Relaxed structures: Pd4AgSn

The outermost plane of Pd on both faces of a (100) film of Pd4AgSn was replaced by Ni, Cu or Au. The film has 12 atoms in its cell. They relaxed, at the in-plane lattice that an earlier step gave it.

A (100) film of Pd4AgSn, about 8 Å thick (on the ordered crystal's own axes), relaxed in PBEsol:
12
Lattice="5.7291 0 0 0 3.8907 0 0 0 20.0242" pbc="T T F"
Pd 2.82 0 6.608
Pd 5.614 0 6.612
Ag 1.347 1.945 7.88
Sn 4.219 1.945 7.897
Pd 2.767 0 9.309
Pd 5.653 0 9.331
Pd 1.347 1.945 10.715
Pd 4.191 1.945 10.693
Ag 2.768 0 12.144
Sn 5.625 0 12.127
Pd 1.294 1.945 13.416
Pd 4.229 1.945 13.412

A (100) film of Pd4AgSn, about 8 Å thick (on the ordered crystal's own axes), with Ni for the outermost Pd, spin-polarized, relaxed in PBEsol:
12
Lattice="5.7291 0 0 0 3.8907 0 0 0 19.8074" pbc="T T F"
Ni 2.951 0 6.749
Ni 5.514 0 6.727
Ag 1.356 1.945 7.634
Sn 4.233 1.945 7.809
Pd 2.736 0 9.215
Pd 5.673 0 9.227
Pd 1.378 1.945 10.593
Pd 4.171 1.945 10.581
Sn 5.611 0 11.998
Ag 2.759 0 12.174
Ni 1.164 1.945 13.058
Ni 4.329 1.945 13.08

A (100) film of Pd4AgSn, about 8 Å thick (on the ordered crystal's own axes), with Cu for the outermost Pd, relaxed in PBEsol:
12
Lattice="5.7291 0 0 0 3.8907 0 0 0 19.8074" pbc="T T F"
Cu 5.653 0 6.622
Cu 2.745 0 6.651
Ag 1.336 1.945 7.669
Sn 4.189 1.945 7.818
Pd 2.766 0 9.23
Pd 5.642 0 9.183
Pd 1.349 1.945 10.577
Pd 4.202 1.945 10.624
Sn 5.654 0 11.989
Ag 2.779 0 12.138
Cu 1.369 1.945 13.157
Cu 4.191 1.945 13.185

A (100) film of Pd4AgSn, about 8 Å thick (on the ordered crystal's own axes), with Au for the outermost Pd, relaxed in PBEsol:
12
Lattice="5.7291 0 0 0 3.8907 0 0 0 19.8074" pbc="T T F"
Au 2.763 0 6.322
Au 5.62 0 6.3
Ag 1.326 1.945 7.719
Sn 4.183 1.945 7.859
Pd 2.77 0 9.215
Pd 5.643 0 9.182
Pd 1.345 1.945 10.593
Pd 4.201 1.945 10.626
Sn 5.661 0 11.948
Ag 2.789 0 12.088
Au 1.352 1.945 13.486
Au 4.223 1.945 13.507
